Relaxed structures: MnGaGe

The amount of Pb in MnGaGe was varied, by putting it in place of one Ge atom in cells of 24 and 12 atoms. In each cell the atoms and the lattice relaxed.

Pb substituting for Ge in MnGaGe (P4/nmm), 12.5% Pb, spin-polarized, relaxed in r2SCAN:
{"group": "I4mm", "cell": {"a": 8.22, "c": 11.881}, "sites": [["Ga", "2a", 0, 0, 0.1281], ["Ga", "2a", 0, 0, 0.6457], ["Ga", "4b", 0, 0.5, 0.1517], ["Ga", "8c", 0.2443, 0.2443, 0.8532], ["Ge", "2a", 0, 0, 0.8586], ["Ge", "4b", 0, 0.5, 0.3613], ["Ge", "8c", 0.2499, 0.2499, 0.1408], ["Mn", "8d", 0, 0.2537, 0.9996], ["Mn", "8d", 0, 0.2579, 0.5046], ["Pb", "2a", 0, 0, 0.3483]]}

Pb substituting for Ge in MnGaGe (P4/nmm), 12.5% Pb, spin-polarized, relaxed in PBEsol:
{"group": "I4mm", "cell": {"a": 7.842, "c": 11.598}, "sites": [["Ga", "2a", 0, 0, 0.1221], ["Ga", "2a", 0, 0, 0.6445], ["Ga", "4b", 0, 0.5, 0.1504], ["Ga", "8c", 0.2436, 0.2436, 0.8562], ["Ge", "2a", 0, 0, 0.8652], ["Ge", "4b", 0, 0.5, 0.3626], ["Ge", "8c", 0.2499, 0.2499, 0.6387], ["Mn", "8d", 0, 0.2577, 0.5038], ["Mn", "8d", 0, 0.2583, 0.0003], ["Pb", "2a", 0, 0, 0.3458]]}

Pb substituting for Ge in MnGaGe (P4/nmm), 25% Pb, spin-polarized, relaxed in r2SCAN:
12
Lattice="-4.1799 4.1799 0 4.1799 4.1799 0 0 -4.1799 -5.9939" pbc="T T T"
Mn -0.016 0 -5.947
Mn -2.09 2.074 -5.947
Mn 2.09 2.106 -5.947
Mn 0.016 4.18 -5.947
Ga -2.09 0 -4.435
Ge 0 -2.09 -4.298
Ge 0 2.09 -4.298
Ga 2.09 0 -4.198
Pb 2.09 4.18 -1.832
Ga 0 2.09 -1.727
Ga 0 6.27 -1.727
Ge -2.09 4.18 -1.649

Pb substituting for Ge in MnGaGe (P4/nmm), 25% Pb, spin-polarized, relaxed in PBEsol:
12
Lattice="-3.9543 3.9543 0 3.9543 3.9543 0 0 -3.9543 -5.9203" pbc="T T T"
Mn 0.012 0 -5.879
Mn -1.977 1.989 -5.879
Mn 1.977 1.966 -5.879
Mn -0.012 3.954 -5.879
Ga -1.977 0 -4.42
Ge 0 -1.977 -4.242
Ge 0 1.977 -4.242
Ga 1.977 0 -4.147
Pb 1.977 3.954 -1.859
Ga 0 1.977 -1.667
Ga 0 5.931 -1.667
Ge -1.977 3.954 -1.602

Pb substituting for Ge in MnGaGe (P4/nmm), 25% Pb, spin-polarized, relaxed in HSE06:
12
Lattice="-4.2647 4.2647 0 4.2647 4.2647 0 0 -4.2647 -6.0894" pbc="T T T"
Mn -0.021 0 -6.038
Mn -2.132 2.112 -6.038
Mn 2.132 2.153 -6.038
Mn 0.021 4.265 -6.038
Ga -2.132 0 -4.456
Ge 0 -2.132 -4.374
Ge 0 2.132 -4.374
Ga 2.132 0 -4.222
Ga 0 2.132 -1.813
Pb 2.132 4.265 -1.837
Ga 0 6.397 -1.813
Ge -2.132 4.265 -1.672
